Relaxed structures: SnGeSi6

The Sn and Ge atoms of SnGeSi6 were arranged in different patterns on the sites that they share. All patterns used one cell of 24 atoms with 6 of these sites, and the atoms and the lattice relaxed.

SnGeSi6 (C2), I-4 order, relaxed in PBEsol (GPAW):
{"group": "C2", "cell": {"a": 7.922, "b": 11.166, "c": 5.606, "beta": 134.95}, "sites": [["Ge", "2b", 0, 0.2502, 0.5], ["Si", "2a", 0, 0.0002, 0], ["Si", "2b", 0, 0.7501, 0.5], ["Si", "4c", 0.2294, 0.8703, 0.9917], ["Si", "4c", 0.2378, 0.1294, 0.4673], ["Sn", "2a", 0, 0.5001, 0]]}

SnGeSi6 (C2), I-4 order, relaxed in r2SCAN (VASP):
{"group": "C2", "cell": {"a": 7.926, "b": 11.174, "c": 5.608, "beta": 134.96}, "sites": [["Ge", "2b", 0, 0.2501, 0.5], ["Si", "2a", 0, 0.0001, 0], ["Si", "2b", 0, 0.7501, 0.5], ["Si", "4c", 0.2295, 0.8703, 0.9923], ["Si", "4c", 0.2374, 0.1295, 0.467], ["Sn", "2a", 0, 0.5001, 0]]}

SnGeSi6 (P1), relaxed in PBEsol (GPAW):
24
Lattice="-5.5829 -2.8062 2.8062 5.5814 -2.8047 2.8047 -0.0008 5.5962 11.2071" pbc="T T T"
Si 0.051 -0.021 0.052
Si -4.111 -1.46 4.176
Si 1.518 -1.43 4.31
Si 2.847 -2.906 5.583
Ge -2.739 -2.842 5.649
Si 0.051 -0.109 5.576
Si 1.42 1.317 6.828
Si 4.31 -1.628 6.918
Si -1.319 -1.427 7.007
Ge 0.051 -2.908 8.388
Si -2.747 -0.108 8.383
Sn 2.846 -0.103 8.39
Sn 0.048 2.76 8.446
Si 4.218 1.532 9.831
Si 1.377 -1.57 9.898
Si -1.413 1.191 9.857
Si 0.045 -0.104 11.187
Ge -2.745 2.708 11.194
Si 2.837 2.779 11.264
Si 1.505 1.235 12.466
Si -1.395 4.211 12.524
Si -4.082 1.43 12.77
Sn 0.054 2.701 13.997
Si -1.395 1.247 15.525

SnGeSi6 (P1), relaxed in r2SCAN (VASP):
24
Lattice="-5.5865 -2.8064 2.8065 5.5845 -2.8045 2.8044 -0.0011 5.601 11.212" pbc="T T T"
Si 0.051 -0.021 0.051
Si -4.115 -1.459 4.179
Si 1.521 -1.427 4.31
Si 2.85 -2.902 5.584
Si 0.054 -0.108 5.576
Ge -2.74 -2.844 5.65
Si 1.421 1.318 6.827
Si 4.315 -1.625 6.918
Si -1.321 -1.429 7.007
Ge 0.052 -2.907 8.389
Si -2.75 -0.107 8.385
Sn 2.847 -0.101 8.392
Sn 0.048 2.762 8.448
Si 4.22 1.537 9.834
Si 1.373 -1.569 9.899
Si -1.417 1.196 9.863
Si 0.044 -0.101 11.192
Ge -2.746 2.713 11.2
Si 2.84 2.782 11.267
Si 1.506 1.238 12.473
Si -1.398 4.216 12.528
Si -4.084 1.434 12.772
Sn 0.054 2.707 14.003
Si -1.399 1.252 15.531

SnGeSi6 (C2), C2 order, relaxed in PBEsol (GPAW):
{"group": "C2", "cell": {"a": 7.934, "b": 11.158, "c": 12.535, "beta": 108.45}, "sites": [["Ge", "2b", 0, 0.8343, 0.5], ["Ge", "4c", 0.1672, 0.0842, 0.3345], ["Si", "2a", 0, 0.0826, 0], ["Si", "2b", 0, 0.3344, 0.5], ["Si", "4c", 0.0734, 0.4648, 0.6551], ["Si", "4c", 0.076, 0.7065, 0.1829], ["Si", "4c", 0.0871, 0.961, 0.6648], ["Si", "4c", 0.0986, 0.2028, 0.1643], ["Si", "4c", 0.1615, 0.8329, 0.8234], ["Si", "4c", 0.1715, 0.5839, 0.3432], ["Si", "4c", 0.2262, 0.9552, 0.9842], ["Si", "4c", 0.2444, 0.2126, 0.4987], ["Sn", "2a", 0, 0.5834, 0], ["Sn", "4c", 0.1657, 0.3338, 0.8327]]}

SnGeSi6 (C2), C2 order, relaxed in r2SCAN (VASP):
{"group": "C2", "cell": {"a": 7.936, "b": 11.164, "c": 12.543, "beta": 108.44}, "sites": [["Ge", "2a", 0, 0.1764, 0], ["Ge", "4c", 0.1674, 0.4262, 0.8348], ["Si", "2a", 0, 0.6766, 0], ["Si", "2b", 0, 0.4243, 0.5], ["Si", "4c", 0.0735, 0.8069, 0.1549], ["Si", "4c", 0.0759, 0.0485, 0.683], ["Si", "4c", 0.0867, 0.3028, 0.1646], ["Si", "4c", 0.0989, 0.5444, 0.6646], ["Si", "4c", 0.1614, 0.1748, 0.3234], ["Si", "4c", 0.1714, 0.926, 0.8432], ["Si", "4c", 0.2261, 0.297, 0.4841], ["Si", "4c", 0.2445, 0.5545, 0.9987], ["Sn", "2b", 0, 0.9253, 0.5], ["Sn", "4c", 0.1656, 0.6756, 0.3325]]}
